Relaxed structures: ZrSnSe4

In ZrSnSe4, every Sn atom was replaced by Ti, V or Hf. Each began in the structure of ZrSnSe4, and the atoms and the lattice relaxed within its symmetry.

ZrSnSe4 (P-4m2), unstable to distortion according to a learned potential, relaxed in PBEsol (GPAW):
{"group": "P-4m2", "cell": {"a": 4.576, "c": 6.993}, "sites": [["Se", "2g", 0, 0.5, 0.3203], ["Se", "2g", 0, 0.5, 0.7941], ["Sn", "1a", 0, 0, 0], ["Zr", "1c", 0.5, 0.5, 0.5]]}

ZrTiSe4 (P-4m2), held on the lattice of ZrSnSe4, relaxed in PBEsol (GPAW):
{"group": "P-4m2", "cell": {"a": 4.575, "c": 6.993}, "sites": [["Se", "2g", 0, 0.5, 0.3033], ["Se", "2g", 0, 0.5, 0.8201], ["Ti", "1a", 0, 0, 0], ["Zr", "1c", 0.5, 0.5, 0.5]]}
